Relaxed structures: MgCu2SiS4

In MgCu2SiS4, one Cu atom in 8 was replaced by Ti, Cr or W. All runs used one cell of 32 atoms, in which the atoms and the lattice relaxed.

Ti substituting for Cu in MgCu2SiS4 (Pmn21), 1 in 8, spin-polarized, relaxed in HSE06:
32
Lattice="-0.0052 6.5609 6.2321 -0.0063 -6.5476 6.218 7.5645 0.0072 6.218" pbc="T T T"
Cu 1.933 1.156 3.104
Mg -0.003 -2.313 3.155
S 2.05 -1.093 3.828
S 0.01 2.017 4.133
Cu 5.628 -1.156 6.181
Ti 1.792 -1.008 6.313
Mg 3.853 2.337 6.286
S 1.714 -5.508 7.005
S 5.802 1.021 7.009
S 1.74 1.314 7.089
S 3.813 -2.097 7.26
Cu 5.672 1.135 9.326
Si 3.786 4.436 9.344
Si 3.811 -2.124 9.404
Cu 1.925 1.167 9.403
S 3.791 -4.163 10.047
S 3.814 2.4 10.012
S 2.064 -1.083 10.1
S 5.536 -1.084 10.135
S 5.49 5.488 10.105
Cu 1.854 -1.161 12.429
Si 7.533 -4.501 12.495
Cu 5.741 -1.121 12.452
Si 7.52 2.195 12.483
Mg 3.719 2.272 12.474
S 7.513 4.231 13.118
S 7.502 -2.467 13.195
S 5.828 1.111 13.218
S 3.798 -1.971 13.426
Cu 5.65 1.168 15.537
Mg 7.543 -2.268 15.651
S 7.553 2.014 16.582

Ti substituting for Cu in MgCu2SiS4 (Pmn21), 1 in 8, spin-polarized, relaxed in PBEsol:
32
Lattice="-0.0179 6.4231 6.128 0.0178 -6.4442 6.1501 7.5385 -0.0313 6.1389" pbc="T T T"
Mg 0.006 -2.262 3.119
Cu 1.909 1.104 3.072
S 2.038 -1.051 3.867
S 0.002 1.932 4.016
Cu 5.62 -1.172 6.101
Mg 3.854 2.266 6.175
Ti 1.8 -0.99 6.29
S 1.729 -5.471 6.963
S 5.754 0.936 6.95
S 1.75 1.278 7.004
S 3.809 -2.067 7.105
Cu 1.922 1.104 9.249
Cu 5.646 1.075 9.206
Si 3.757 4.325 9.213
Si 3.811 -2.125 9.273
S 3.799 2.261 9.846
S 3.792 -4.189 9.877
S 2.068 -1.064 9.987
S 5.532 -1.072 10.024
S 5.46 5.393 9.983
S 0.005 1.896 10.177
Si 7.519 -4.5 12.347
Cu 1.869 -1.187 12.256
Cu 5.749 -1.159 12.284
Mg 3.727 2.116 12.298
Si 7.485 2.1 12.296
S 7.479 4.162 12.902
S 7.49 -2.423 13.009
S 5.81 0.996 13.072
S 3.8 -1.922 13.213
Cu 5.643 1.101 15.329
Mg 7.519 -2.262 15.469

Ti substituting for Cu in MgCu2SiS4 (Pmn21), 1 in 8, spin-polarized, relaxed in r2SCAN:
32
Lattice="-0.0071 6.5028 6.1868 0.0051 -6.5013 6.1851 7.551 -0.0064 6.1847" pbc="T T T"
Mg 0.002 -2.288 3.133
Cu 1.919 1.123 3.089
S 2.042 -1.078 3.847
S 0.007 1.984 4.078
Cu 5.617 -1.156 6.144
Mg 3.86 2.31 6.231
Ti 1.785 -0.964 6.321
S 1.718 -5.492 6.987
S 5.773 0.98 6.992
S 1.755 1.338 7.064
S 3.811 -2.089 7.185
Si 3.812 -2.126 9.339
Cu 1.929 1.137 9.336
Cu 5.659 1.105 9.277
Si 3.775 4.39 9.287
S 3.81 2.339 9.946
S 3.791 -4.179 9.964
S 2.069 -1.072 10.05
S 5.533 -1.079 10.089
S 5.48 5.45 10.056
S -0.003 1.957 10.276
Cu 1.867 -1.163 12.348
Si 7.517 -4.504 12.427
Cu 5.75 -1.136 12.377
Mg 3.735 2.19 12.404
Si 7.508 2.172 12.399
S 7.495 4.22 13.019
S 7.497 -2.447 13.108
S 5.832 1.059 13.157
S 3.803 -1.943 13.329
Cu 5.65 1.134 15.441
Mg 7.535 -2.255 15.559

Cr substituting for Cu in MgCu2SiS4 (Pmn21), 1 in 8, spin-polarized, relaxed in HSE06:
32
Lattice="-0.0004 6.5085 6.2275 -0.0066 -6.5164 6.2357 7.5697 -0.0003 6.2273" pbc="T T T"
Cu 1.92 1.182 3.093
S 2.048 -1.065 3.786
S 0.003 1.993 4.143
Cu 5.674 -1.152 6.202
Cr 1.839 -1.145 6.205
Mg 3.805 2.257 6.296
S 1.717 -5.45 7.017
S 5.829 1.031 7.025
S 1.728 1.165 7.07
S 3.836 -2.063 7.291
Cu 5.661 1.136 9.343
Si 3.793 4.41 9.348
Mg 7.556 -2.276 9.382
Si 3.801 -2.115 9.424
Cu 1.911 1.16 9.389
Mg -0.005 -2.27 9.461
S 3.797 2.381 10.034
S 3.786 -4.152 10.069
S 2.067 -1.075 10.136
S 5.525 -1.077 10.15
S 5.502 5.443 10.121
Si 7.541 -4.448 12.522
Cu 1.872 -1.162 12.457
Cu 5.711 -1.129 12.455
Si 7.561 2.121 12.507
Mg 3.773 2.235 12.506
S 7.553 4.161 13.135
S 7.484 -2.44 13.229
S 5.845 1.077 13.253
S 3.797 -2.01 13.449
Cu 5.657 1.144 15.568
S 7.555 2.001 16.609

Cr substituting for Cu in MgCu2SiS4 (Pmn21), 1 in 8, spin-polarized, relaxed in PBEsol:
32
Lattice="0.0034 6.3706 6.1559 -0.0079 -6.385 6.1709 7.5214 -0.0005 6.1607" pbc="T T T"
Cu 1.903 1.167 3.056
S 2.029 -1.006 3.787
S 0.003 1.906 4.061
Cr 1.837 -1.15 6.135
Cu 5.642 -1.14 6.134
Mg 3.777 2.182 6.221
S 1.713 -5.371 6.977
S 5.789 0.977 6.983
S 1.72 1.08 7.018
S 3.809 -1.962 7.183
Cu 5.634 1.114 9.238
Si 3.775 4.321 9.245
Mg 7.51 -2.223 9.283
Si 3.78 -2.063 9.33
Cu 1.9 1.142 9.276
Mg 0.004 -2.209 9.358
S 3.759 -4.124 9.933
S 3.777 2.269 9.893
S 5.479 5.364 10.041
S 2.051 -1.015 10.065
S 5.503 -1.021 10.076
Cu 1.862 -1.147 12.323
Cu 5.663 -1.112 12.324
Si 7.494 -4.364 12.388
Si 7.51 2.058 12.368
Mg 3.741 2.182 12.357
S 7.514 4.118 12.968
S 7.438 -2.329 13.059
S 5.791 1.022 13.141
S 3.768 -1.935 13.272
Cu 5.625 1.123 15.397
S 7.511 1.904 16.393

Cr substituting for Cu in MgCu2SiS4 (Pmn21), 1 in 8, spin-polarized, relaxed in r2SCAN:
32
Lattice="0.0009 6.4414 6.1994 -0.0064 -6.453 6.2115 7.5475 -0.0015 6.2021" pbc="T T T"
Cu 1.911 1.171 3.075
S 2.038 -1.039 3.786
S 0.004 1.954 4.108
Cr 1.839 -1.144 6.179
Cu 5.66 -1.142 6.173
Mg 3.794 2.218 6.264
S 1.715 -5.411 7.007
S 5.809 1.003 7.017
S 1.726 1.137 7.06
S 3.833 -2.025 7.249
Mg 7.533 -2.248 9.34
Cu 1.905 1.148 9.347
Cu 5.65 1.119 9.303
Si 3.784 4.366 9.306
Mg -0.002 -2.236 9.421
Si 3.793 -2.093 9.388
S 3.774 -4.143 10.015
S 3.789 2.324 9.978
S 5.516 -1.052 10.129
S 2.061 -1.048 10.115
S 5.49 5.404 10.096
Cu 1.869 -1.15 12.401
Cu 5.685 -1.119 12.403
Mg 3.762 2.198 12.446
Si 7.518 -4.41 12.471
Si 7.538 2.093 12.453
S 7.535 4.144 13.067
S 7.454 -2.39 13.166
S 5.823 1.048 13.217
S 3.783 -1.975 13.377
Cu 5.643 1.129 15.5
S 7.534 1.954 16.524

W substituting for Cu in MgCu2SiS4 (Pmn21), 1 in 8, spin-polarized, relaxed in HSE06:
32
Lattice="-0.0365 6.4434 6.1385 0.0514 -6.4827 6.1792 7.678 -0.0714 6.1681" pbc="T T T"
Cu 1.915 1.053 3.137
Mg 0.078 -2.195 3.208
S 2.162 -1.114 4.086
Cu 5.876 -1.128 6.107
Mg 3.763 2.172 6.292
W 2.118 -1.267 6.467
S 1.625 1.02 6.867
S 5.89 1.047 6.916
S -0.008 4.152 6.852
S 1.718 -5.429 6.983
S 4.114 -2.173 7.184
Cu 1.922 1.087 9.149
Cu 5.753 1.065 9.218
Si 3.813 4.325 9.269
Si 3.958 -2.2 9.352
S 3.834 2.253 9.812
S 2.159 -1.143 9.906
S 3.873 -4.222 10.005
S 5.577 5.33 9.965
S 5.653 -1.129 10.067
S 7.645 1.912 10.218
S 0.023 1.955 10.195
Cu 1.903 -1.167 12.247
Mg 3.695 2.118 12.239
Si 7.694 -4.452 12.363
Cu 5.757 -1.18 12.368
Si 7.553 2.046 12.354
S 7.665 -2.36 13.005
S 5.812 1.045 13.082
S 3.808 -2.02 13.308
Cu 5.737 1.085 15.399
Mg 7.684 -2.334 15.48

W substituting for Cu in MgCu2SiS4 (Pmn21), 1 in 8, spin-polarized, relaxed in PBEsol:
32
Lattice="-0.0378 6.3458 6.0847 0.0378 -6.3864 6.127 7.6018 -0.0645 6.1059" pbc="T T T"
Cu 1.902 1.04 3.101
Mg 0.078 -2.164 3.16
S 2.113 -1.044 4.077
Cu 5.762 -1.112 6.039
Mg 3.738 2.148 6.216
W 2.052 -1.229 6.404
S 1.626 1.012 6.854
S 5.807 0.99 6.883
S 1.696 -5.394 6.964
S 4.048 -2.132 7.079
Cu 1.904 1.057 9.081
Cu 5.696 1.055 9.134
Si 3.76 4.274 9.166
Si 3.914 -2.165 9.268
S 3.799 2.18 9.697
S 3.828 -4.214 9.883
S 2.126 -1.09 9.877
S 5.52 5.294 9.89
S 5.61 -1.073 9.989
S 7.578 1.841 10.093
S 0.022 1.88 10.079
Cu 1.879 -1.154 12.147
Mg 3.651 2.03 12.121
Cu 5.705 -1.156 12.235
Si 7.474 2.039 12.237
Si 7.595 -4.401 12.255
S 7.566 -2.277 12.892
S 7.568 4.101 12.861
S 5.754 0.996 12.998
S 3.774 -1.941 13.139
Cu 5.684 1.074 15.259
Mg 7.603 -2.28 15.368

W substituting for Cu in MgCu2SiS4 (Pmn21), 1 in 8, spin-polarized, relaxed in r2SCAN:
32
Lattice="-0.0541 6.4099 6.1178 0.0433 -6.4634 6.1733 7.6135 -0.0843 6.1389" pbc="T T T"
Cu 1.902 1.053 3.101
Mg 0.066 -2.194 3.189
S 2.125 -1.075 4.036
Cu 5.762 -1.155 6.099
Mg 3.754 2.169 6.237
W 2.009 -1.223 6.392
S 1.635 1.043 6.893
S 5.818 0.991 6.912
S 1.716 -5.439 6.986
S 3.999 -2.174 7.121
Cu 5.691 1.046 9.189
Cu 1.889 1.051 9.15
Si 3.768 4.296 9.218
Si 3.898 -2.2 9.309
S 3.792 2.218 9.788
S 3.839 -4.238 9.95
S 2.122 -1.13 9.942
S 5.599 -1.123 10.026
S 5.516 5.317 9.952
S 0.003 1.922 10.17
S 7.584 1.869 10.169
Cu 1.873 -1.183 12.241
Mg 3.695 2.037 12.22
Si 7.614 -4.485 12.339
Cu 5.721 -1.2 12.298
Si 7.497 2.037 12.309
S 7.566 -2.379 12.998
S 7.564 4.087 12.955
S 5.788 0.982 13.064
S 3.782 -2.01 13.245
Cu 5.677 1.046 15.349
Mg 7.606 -2.335 15.469
